MnCrGa2 (Fm-3m)

This crystal was built from MnCoGa2 (Fm-3m) by replacing Co by Cr.

VASP relaxed the cell in LDA, with PBE PAW potentials (Cr_pv, Mn_pv, Ga_d), a 500 eV cutoff, Gaussian smearing of 0.1 eV. That geometry also served for rSCAN (VASP). A copy was also relaxed with the machine-learned potential MACE-MPA-0 and PBE (GPAW).

Computing times, on virtual CPUs of a shared server
Method | k-points | One run
LDA (VASP) | 10×10×10 | not given
PBE (GPAW) | 10×10×10 | 84 s on 2 CPUs
rSCAN (VASP) | 10×10×10 | not given
MACE-MPA-0 | n/a | under 1 s on 1 CPU
One run is the wall time to compute the 4-atom cell from scratch, at fixed geometry with those k-points, plus any analysis of its bands, orbitals and charges, which differs between methods.

The density of states is a broadened average over interpolated bands, and can be 20% or more from the value at the Fermi level itself. The formation energy's elemental references include antiferromagnetic fcc Mn. The Fermi velocity is from interpolated bands, which at times puts it 10 to 20% too low. Bulk MnCrGa2 was computed with parallel spins. At its relaxed geometry under LDA, the lower of two antiparallel starts ends about 40 meV per magnetic atom higher, and no other order was tried.

The crystal is cubic (Fm-3m). Its primitive cell in extended XYZ format, in Å:
4
Lattice="0 2.9117 2.9117 2.9117 0 2.9117 2.9117 2.9117 0" pbc="T T T"
Mn 2.912 2.912 2.912
Cr 0 0 0
Ga 4.368 4.368 4.368
Ga 1.456 1.456 1.456

Property | Method and value
Formation energy (eV/atom) | LDA gives 0.067, MACE-MPA-0 gives −0.026
Spin moment per atom (μB) | LDA gives 1.01, rSCAN gives 1.16, PBE gives 1.11
Volume per atom (Å³) | LDA gives 12.34, MACE-MPA-0 gives 14.25, PBE gives 13.49
Bulk modulus (GPa) | MACE-MPA-0 gives 92
Density of states at E_F (states/eV per atom) | LDA gives 0.79, rSCAN gives 0.43, PBE gives 0.63
Mean Fermi velocity (10⁵ m/s) | LDA gives 3.1, rSCAN gives 4.2, PBE gives 3.3

It has no band gap in LDA, and the states at the Fermi level are mainly Mn d and Cr d.

At 0 K, MACE-MPA-0 finds it unstable, with imaginary vibration in a supercell of 32 atoms (down to 42i cm⁻¹). In LDA it is unstable against its elements.